Computed properties of Mg2SiTe4 (I-42m)

The starting structure is a calculated one from the Alexandria database (agm005975667).

We optimised the atoms and lattice with plane-wave r2SCAN in our DFT code, keeping the symmetry. We then ran the hybrid HSE06 (VASP) on the result. For comparison we relaxed it with PBEsol (VASP).

Computing times, on virtual CPUs of a shared AMD EPYC server
Method | k-points | One run
r2SCAN (our DFT code) | 6×6×6 | 64 s on 1 CPU
r2SCAN (VASP) | 6×6×6 | not given
PBEsol (VASP) | 6×6×6 | not given
GLLB-SC (GPAW) | 6×6×6 | not given
DSH (VASP) | 3×3×3 | not given
HSE06 (VASP) | 3×3×3 | not given
One run is the wall time to compute the 7-atom cell from scratch, at fixed geometry with those k-points, plus any analysis of its bands, orbitals and charges, which differs between methods. One run of DSH (VASP) leaves out the run for its permittivity.

Spin-orbit coupling is left out of the properties listed below, though the crystal holds Te. For the thermal conductivity, force constants were fitted to randomly displaced supercells, with k-meshes of their own, for the phonons' Boltzmann equation with three-phonon, four-phonon and isotope scattering. The crystal is perfect, ordered and at its 0 K volume, and conduction and scattering by electrons are left out. With r2SCAN or PBEsol, half of about 90 measured crystals came within a fifth and nine in ten within a factor of 2, not counting the softest and most anharmonic, for which no value is given. A learned potential lacks long-range dipole forces, and is typically 10 to 25% from DFT.

The crystal is tetragonal, I-42m (No. 121), with a = 6.636 Å, c = 11.043 Å. Its sites are Mg 4d (0, 1/2, 1/4); Si 2a (0, 0, 0); Te 8i (0.265, 0.265, 0.3888). Mg has 4 Te at 2.81 Å; Si has 4 Te at 2.52 Å.

At 0 K, r2SCAN finds no imaginary vibration at the zone centre.

Property | r2SCAN | HSE06 | PBEsol
Band gap (eV) | 1.89 | 2.36 | 1.48
Formation energy (eV/atom) | −0.618 | n/a | −0.440
Volume per atom (Å³) | 34.73 | n/a | 33.57
Mean lattice thermal conductivity at 300 K (W/(m K)) | 3.10 | n/a | 1.67
Mean static permittivity | n/a | n/a | 9.2
Bulk modulus (GPa) | n/a | n/a | 23

In r2SCAN the gap is indirect; the valence edge is mainly Te p; the conduction edge is mainly Te p and Si s.